Relaxed structures: PtS

A uniaxial stress strained PtS along [001]. Positive strain is tensile. The atoms and the rest of the lattice relaxed, so that the only stress is the imposed one.

PtS (P42/mmc), -1.5% uniaxial strain along [001], relaxed in r2SCAN (VASP):
{"group": "P4_2/mmc", "cell": {"a": 3.521, "c": 6.02}, "sites": [["Pt", "2c", 0, 0.5, 0], ["S", "2e", 0, 0, 0.25]]}

PtS (P42/mmc), -1.5% uniaxial strain along [001], relaxed in LDA (SIESTA):
{"group": "P4_2/mmc", "cell": {"a": 3.46, "c": 6.015}, "sites": [["Pt", "2c", 0, 0.5, 0], ["S", "2e", 0, 0, 0.25]]}

PtS (P42/mmc), +1.5% uniaxial strain along [001], relaxed in r2SCAN (VASP):
{"group": "P4_2/mmc", "cell": {"a": 3.472, "c": 6.203}, "sites": [["Pt", "2c", 0, 0.5, 0], ["S", "2e", 0, 0, 0.25]]}

PtS (P42/mmc), +1.5% uniaxial strain along [001], relaxed in PBEsol (Quantum ESPRESSO):
{"group": "P4_2/mmc", "cell": {"a": 3.447, "c": 6.157}, "sites": [["Pt", "2c", 0, 0.5, 0], ["S", "2e", 0, 0, 0.25]]}

PtS (P42/mmc), +1.5% uniaxial strain along [001], relaxed in LDA (SIESTA):
{"group": "P4_2/mmc", "cell": {"a": 3.407, "c": 6.198}, "sites": [["Pt", "2c", 0, 0.5, 0], ["S", "2e", 0, 0, 0.25]]}

PtS (P42/mmc), +3% uniaxial strain along [001], relaxed in r2SCAN (VASP):
{"group": "P4_2/mmc", "cell": {"a": 3.448, "c": 6.295}, "sites": [["Pt", "2c", 0, 0.5, 0], ["S", "2e", 0, 0, 0.25]]}

PtS (P42/mmc), +3% uniaxial strain along [001], relaxed in PBEsol (Quantum ESPRESSO):
{"group": "P4_2/mmc", "cell": {"a": 3.421, "c": 6.248}, "sites": [["Pt", "2c", 0, 0.5, 0], ["S", "2e", 0, 0, 0.25]]}

PtS (P42/mmc), +3% uniaxial strain along [001], relaxed in LDA (SIESTA):
{"group": "P4_2/mmc", "cell": {"a": 3.382, "c": 6.29}, "sites": [["Pt", "2c", 0, 0.5, 0], ["S", "2e", 0, 0, 0.25]]}

PtS (P42/mmc), +3% uniaxial strain along [001], other dimensions held, relaxed in r2SCAN (VASP):
{"group": "P4_2/mmc", "cell": {"a": 3.496, "c": 6.295}, "sites": [["Pt", "2c", 0, 0.5, 0], ["S", "2e", 0, 0, 0.25]]}

PtS (P42/mmc), +3% uniaxial strain along [001], other dimensions held, relaxed in PBEsol (Quantum ESPRESSO):
{"group": "P4_2/mmc", "cell": {"a": 3.473, "c": 6.248}, "sites": [["Pt", "2c", 0, 0.5, 0], ["S", "2e", 0, 0, 0.25]]}

PtS (P42/mmc), +3% uniaxial strain along [001], other dimensions held, relaxed in LDA (SIESTA):
{"group": "P4_2/mmc", "cell": {"a": 3.434, "c": 6.29}, "sites": [["Pt", "2c", 0, 0.5, 0], ["S", "2e", 0, 0, 0.25]]}
